Crystal record: RbCoF4 (Amm2)

The starting structure is that of CsAlF4 (P-62m), with Al replaced by Co, and Cs replaced by Rb.

Method
VASP relaxed the atoms and the lattice in PBE+U, with PBE PAW potentials (F, Co, Rb_sv), a 520 eV cutoff, Gaussian smearing of 0.05 eV, U = 3.32 eV on Co d and 3×3×6 k-points along the computed cell's own vectors. r2SCAN was run once at that geometry, with no U, from the same starting spins. The spins are collinear and spin–orbit coupling is left out, so no moment has an orbital part. An atom's moment is the part within a sphere round it, so the atoms' moments needn't add up to the cell's. In a test, such moments on V to Ni lay typically 0.2 to 0.4 μB from measured ordered moments. In a test, a search of spin orders like the one below ended with antiparallel spins for three in four known antiferromagnets, and with parallel ones for seven in eight ferromagnets.

Computing times, on virtual CPUs of a shared server
Method | k-points | Work | Runs | Total CPU time
PBE+U (VASP) | 3×3×6 | 1 cell of 18 atoms, relaxed | 12 | 4.5 h
r2SCAN (VASP) | 3×3×6 | 1 cell of 18 atoms, fixed geometry | 1 | 4 h
A total includes any relaxation, mostly from another method's geometry, and further runs for band edges, spin states, other properties or references, whose cells and meshes can differ.

A machine-learned potential finds that the relaxed structure, once disturbed, distorts and gains about 5 meV per atom or more. The relaxed crystal lies within 0.1 Å of the higher symmetry P-62m. In a test of crystals so near a higher symmetry, about one in twenty had stopped over 1 meV per atom short of its minimum. The PBE+U formation energy is against the pure elements, each relaxed by the same method but with no U on Co. It includes the fitted corrections of Wang et al. (2021) that the Materials Project uses: −0.462 eV for each F and −1.638 eV for each Co. In a test on known compounds, such values lay typically 0.05 eV per atom from measured enthalpies, and over 0.18 in one case of ten. It doesn't show whether the crystal is stable against other compounds.

Structure
The crystal is orthorhombic, Amm2 (No. 38), with a = 3.971 Å, b = 16.150 Å, c = 9.283 Å. These and the sites are of the conventional cell, and the computed one has 18 atoms.

Element | Site | Position | Spin moment in PBE+U (μB) | Spin moment in r2SCAN (μB)
F | 4e | 1/2, 0.1175, 0.1173 | 0.13 | 0.14
F | 2b | 1/2, 0, 0.7647 | −0.13 | −0.14
F | 4d | 0, 0.2261, 0.0524 | 0.18 | 0.19
F | 2a | 0, 0, 0.1764 | 0.13 | 0.14
F | 4d | 0, 0.4147, 0.4148 | 0.00 | 0.00
F | 4d | 0, 0.4136, 0.1334 | −0.18 | −0.19
F | 4d | 0, 0.1413, 0.3125 | 0.19 | 0.20
Co | 4d | 0, 0.1181, 0.1181 | 3.27 | 3.23
Co | 2a | 0, 0, 0.7636 | −3.25 | −3.21
Rb | 2b | 1/2, 0, 0.4212 | 0.00 | 0.00
Rb | 4e | 1/2, 0.2891, 0.2885 | 0.00 | 0.00

Results
Property | Method and value
Net spin moment of the 18-atom cell | PBE+U gives 4.00 μB, r2SCAN gives 3.98 μB
Formation energy | PBE+U gives −2.537 eV/atom
Volume | PBE+U gives 16.53 Å³ per atom

In PBE+U the state given has antiparallel spins that don't cancel, and a gap at the computed k-points. Its spins started with sizes of 4 μB on Co. The crystal was first relaxed from a start with parallel spins, and one other pattern of signs was then tried at that geometry. That lay 29 meV per atom of Co below the first state, so it was relaxed in its turn and is the one given. The first had parallel spins, with a net moment of 12.00 μB for this cell. An order that wasn't tried may lie lower. The same was done from low starting moments on Co, which ended 94 meV per atom higher, with no moment on Co. The relaxation kept the symmetry of the atoms and their starting spins. Any distortions of under 0.02 Å were then averaged out. The crystal started in the space group P-62m and ended in Amm2. That change may belong to this one state at 0 K, and need not be seen in a sample.